Relaxed structures: MgCd4Se2Te3

Films of MgCd4Se2Te3 with (010) faces were cut to different thicknesses. Each has the bulk's composition, and bare surfaces. Indices refer to the conventional cell of the ordered crystal (Cm). The in-plane lattice was held at the bulk's, and all atoms relaxed.

The (010) surface of MgCd4Se2Te3 (Cm), 4.5 Å film, relaxed in HSE06:
20
Lattice="13.472 -0.005 0 -2.9732 10.6227 0 0 0 15.2338" pbc="T T F"
Te 10.691 5.721 6.104
Te 4.743 7.846 6.187
Te -1.257 10.07 6.165
Se 9.189 1.497 6.44
Se 3.28 3.674 6.468
Cd -0.901 7.493 7.153
Cd 3.512 1.223 7.332
Cd 10.966 3.217 7.283
Mg 4.972 5.339 7.308
Cd 6.556 9.665 7.251
Mg 13.194 0.025 7.926
Cd 8.761 6.531 7.902
Cd 1.307 4.356 7.982
Cd 2.744 8.531 7.951
Cd 7.322 2.179 8.081
Se 0.967 6.81 8.794
Se 8.529 8.983 8.766
Te -0.506 2.537 9.047
Te 5.441 0.412 9.129
Te 6.965 4.756 9.069

The (010) surface of MgCd4Se2Te3 (Cm), 4.5 Å film, relaxed in PBEsol:
20
Lattice="13.3371 0.0046 0 -2.9359 10.5174 0 0 0 15.2338" pbc="T T F"
Te 10.585 5.68 6.113
Te -1.222 9.957 6.146
Te 4.703 7.788 6.181
Se 9.11 1.484 6.425
Se 3.24 3.636 6.428
Cd -0.88 7.415 7.174
Cd 3.471 1.214 7.331
Cd 10.853 3.201 7.302
Mg 4.914 5.293 7.337
Cd 6.499 9.573 7.279
Mg 13.05 0.036 7.897
Cd 8.672 6.475 7.903
Cd 2.716 8.457 7.932
Cd 1.298 4.312 7.955
Cd 7.256 2.158 8.06
Se 0.974 6.74 8.809
Se 8.441 8.897 8.806
Te 5.385 0.419 9.121
Te -0.497 2.527 9.053
Te 6.915 4.701 9.088

The (010) surface of MgCd4Se2Te3 (Cm), 4.5 Å film, relaxed in r2SCAN:
20
Lattice="13.449 0.0005 0 -2.9638 10.6128 0 0 0 15.2338" pbc="T T F"
Te 10.678 5.718 6.092
Te 4.741 7.843 6.179
Te -1.244 10.06 6.16
Se 9.179 1.496 6.437
Se 3.282 3.671 6.461
Cd -0.899 7.485 7.16
Cd 3.505 1.224 7.343
Cd 10.941 3.225 7.299
Mg 4.96 5.339 7.317
Cd 6.542 9.658 7.268
Mg 13.167 0.033 7.917
Cd 8.748 6.531 7.89
Cd 2.734 8.531 7.935
Cd 1.299 4.351 7.966
Cd 7.307 2.179 8.073
Se 0.973 6.802 8.797
Se 8.525 8.978 8.772
Te 5.436 0.412 9.141
Te -0.502 2.536 9.055
Te 6.962 4.754 9.074

The (010) surface of MgCd4Se2Te3 (Cm), 6.7 Å film, relaxed in HSE06:
30
Lattice="13.472 -0.005 0 -2.9732 10.6227 0 0 0 17.4675" pbc="T T F"
Te 10.489 5.859 6.236
Te 4.535 7.934 6.246
Te -1.523 10.092 6.281
Se 9.059 1.508 6.421
Se 3.032 3.797 6.422
Cd 3.435 1.283 6.914
Cd 10.943 3.216 6.9
Mg 4.978 5.309 6.871
Cd -0.854 7.493 6.95
Cd 6.593 9.642 6.961
Te 5.405 0.475 8.734
Cd 7.829 1.977 8.734
Te -0.527 2.565 8.734
Cd 1.793 4.255 8.734
Te 6.908 4.698 8.734
Cd 9.23 6.385 8.734
Se 0.96 6.83 8.734
Cd 3.218 8.338 8.734
Se 8.445 8.993 8.734
Mg -2.859 10.453 8.734
Cd -0.854 7.493 10.518
Cd 6.593 9.642 10.506
Cd 3.435 1.283 10.554
Cd 10.943 3.216 10.567
Mg 4.978 5.309 10.596
Se 9.059 1.508 11.047
Se 3.032 3.797 11.045
Te 10.489 5.859 11.231
Te 4.535 7.934 11.222
Te -1.523 10.092 11.187

The (010) surface of MgCd4Se2Te3 (Cm), 6.7 Å film, relaxed in PBEsol:
30
Lattice="13.3371 0.0046 0 -2.9359 10.5174 0 0 0 17.4675" pbc="T T F"
Te 10.383 5.816 6.247
Te 4.474 7.885 6.247
Te -1.491 9.987 6.276
Se 8.961 1.507 6.419
Se 2.973 3.758 6.412
Mg 4.92 5.265 6.898
Cd 3.391 1.276 6.97
Cd 10.822 3.202 6.958
Cd -0.848 7.419 7.006
Cd 6.515 9.56 7.013
Te 5.377 0.471 8.734
Cd 7.782 1.956 8.734
Te -0.499 2.541 8.734
Cd 1.807 4.202 8.734
Te 6.868 4.648 8.734
Cd 9.166 6.318 8.734
Se 0.985 6.752 8.734
Cd 3.215 8.253 8.734
Se 8.372 8.893 8.734
Mg -2.796 10.331 8.734
Cd 3.391 1.276 10.498
Cd 10.822 3.202 10.51
Cd -0.848 7.419 10.462
Cd 6.515 9.56 10.454
Mg 4.92 5.265 10.569
Se 8.961 1.507 11.048
Se 2.973 3.758 11.055
Te 10.383 5.816 11.22
Te 4.474 7.885 11.221
Te -1.491 9.987 11.192

The (010) surface of MgCd4Se2Te3 (Cm), 6.7 Å film, relaxed in r2SCAN:
30
Lattice="13.449 0.0005 0 -2.9638 10.6128 0 0 0 17.4675" pbc="T T F"
Te 10.471 5.863 6.228
Te 4.527 7.93 6.234
Te -1.519 10.083 6.28
Se 9.044 1.511 6.415
Se 3.027 3.795 6.415
Cd 3.418 1.286 6.939
Cd 10.913 3.227 6.924
Mg 4.973 5.305 6.868
Cd -0.855 7.489 6.974
Cd 6.573 9.638 6.982
Te 5.409 0.47 8.734
Cd 7.83 1.977 8.734
Te -0.516 2.566 8.734
Cd 1.808 4.249 8.734
Te 6.902 4.697 8.734
Cd 9.231 6.377 8.734
Se 0.976 6.819 8.734
Cd 3.235 8.323 8.734
Se 8.439 8.983 8.734
Mg -2.854 10.442 8.734
Cd 3.418 1.286 10.528
Cd 10.913 3.227 10.544
Cd -0.855 7.489 10.494
Cd 6.573 9.638 10.485
Mg 4.973 5.305 10.6
Se 9.044 1.511 11.052
Se 3.027 3.795 11.053
Te 10.471 5.863 11.239
Te 4.527 7.93 11.234
Te -1.519 10.083 11.188

The (010) surface of MgCd4Se2Te3 (Cm), 8.9 Å film, relaxed in HSE06:
40
Lattice="13.472 -0.005 0 -2.9732 10.6227 0 0 0 19.7013" pbc="T T F"
Te 4.565 7.933 6.141
Te 10.508 5.851 6.16
Te -1.484 10.068 6.198
Se 9.078 1.52 6.402
Se 3.014 3.792 6.413
Cd 3.376 1.294 7.021
Cd 10.905 3.256 7.029
Mg 4.893 5.349 7.002
Cd -0.915 7.495 7.081
Cd 6.521 9.664 7.079
Cd 9.094 6.442 8.514
Cd 3.077 8.387 8.474
Mg 10.535 10.473 8.523
Cd 7.737 2.041 8.588
Cd 1.689 4.26 8.628
Te 5.358 0.504 8.808
Te 6.836 4.73 8.833
Se 0.916 6.83 8.82
Se 8.393 9.033 8.802
Te -0.594 2.568 8.852
Te 4.656 7.876 10.85
Se 9.138 1.516 10.881
Se 3.143 3.724 10.899
Te 10.607 5.813 10.893
Te -1.387 10.044 10.868
Cd -0.486 7.355 11.113
Cd 6.938 9.569 11.073
Cd 3.845 1.133 11.187
Cd 11.3 3.074 11.227
Mg 5.286 5.164 11.178
Cd 7.308 2.181 12.62
Cd 1.272 4.355 12.622
Mg 13.116 0.035 12.699
Cd 8.625 6.603 12.68
Cd 2.682 8.57 12.673
Se 0.855 6.833 13.3
Se 8.263 9.101 13.289
Te 5.258 0.542 13.541
Te 6.739 4.754 13.503
Te -0.685 2.624 13.56

The (010) surface of MgCd4Se2Te3 (Cm), 8.9 Å film, relaxed in PBEsol:
40
Lattice="13.3371 0.0046 0 -2.9359 10.5174 0 0 0 19.7013" pbc="T T F"
Te 4.511 7.88 6.148
Te 10.405 5.806 6.188
Te -1.434 9.957 6.187
Se 8.991 1.513 6.405
Se 2.956 3.757 6.414
Cd 3.329 1.292 7.08
Cd 10.78 3.242 7.102
Mg 4.819 5.314 7.079
Cd -0.911 7.423 7.148
Cd 6.438 9.58 7.143
Cd 9.022 6.383 8.531
Cd 3.054 8.311 8.473
Mg -2.884 10.36 8.502
Cd 7.681 2.022 8.589
Cd 1.677 4.209 8.635
Te 5.32 0.507 8.823
Se 0.926 6.757 8.847
Se 8.314 8.941 8.826
Te -0.582 2.54 8.886
Te 6.795 4.68 8.866
Te 4.619 7.801 10.816
Te -1.341 9.937 10.835
Se 9.063 1.501 10.854
Se 3.113 3.68 10.876
Te 10.52 5.768 10.878
Cd -0.455 7.278 11.112
Cd 6.878 9.47 11.066
Cd 3.821 1.122 11.17
Cd 11.191 3.055 11.229
Mg 5.252 5.104 11.199
Mg 12.955 0.058 12.623
Cd 7.225 2.166 12.553
Cd 1.238 4.319 12.558
Cd 8.53 6.553 12.622
Cd 2.643 8.498 12.6
Se 0.854 6.77 13.296
Se 8.157 9.018 13.287
Te 5.205 0.545 13.513
Te 6.703 4.701 13.514
Te -0.689 2.619 13.553

The (010) surface of MgCd4Se2Te3 (Cm), 8.9 Å film, relaxed in r2SCAN:
40
Lattice="13.449 0.0005 0 -2.9638 10.6128 0 0 0 19.7013" pbc="T T F"
Te 4.559 7.931 6.127
Te 10.49 5.853 6.152
Te -1.476 10.057 6.199
Se 9.066 1.52 6.395
Se 3.005 3.793 6.406
Cd 3.355 1.301 7.048
Mg 4.881 5.348 7.002
Cd 10.871 3.268 7.057
Cd -0.921 7.49 7.109
Cd 6.498 9.659 7.105
Cd 9.089 6.437 8.513
Cd 3.083 8.38 8.466
Mg 10.522 10.465 8.525
Cd 7.738 2.041 8.586
Cd 1.694 4.254 8.63
Te 5.358 0.505 8.811
Te 6.829 4.727 8.83
Se 0.926 6.821 8.829
Se 8.387 9.026 8.808
Te -0.588 2.565 8.858
Te 4.655 7.872 10.844
Se 9.133 1.515 10.873
Se 3.145 3.719 10.893
Te 10.6 5.812 10.89
Te -1.378 10.033 10.871
Cd -0.469 7.347 11.115
Cd 6.937 9.56 11.072
Cd 3.847 1.13 11.188
Cd 11.29 3.074 11.235
Mg 5.28 5.159 11.176
Cd 7.286 2.183 12.592
Cd 1.256 4.352 12.596
Cd 2.664 8.574 12.644
Mg 13.088 0.041 12.7
Cd 8.598 6.608 12.653
Se 0.86 6.826 13.306
Se 8.247 9.099 13.295
Te 5.248 0.547 13.55
Te 6.731 4.751 13.503
Te -0.683 2.625 13.575
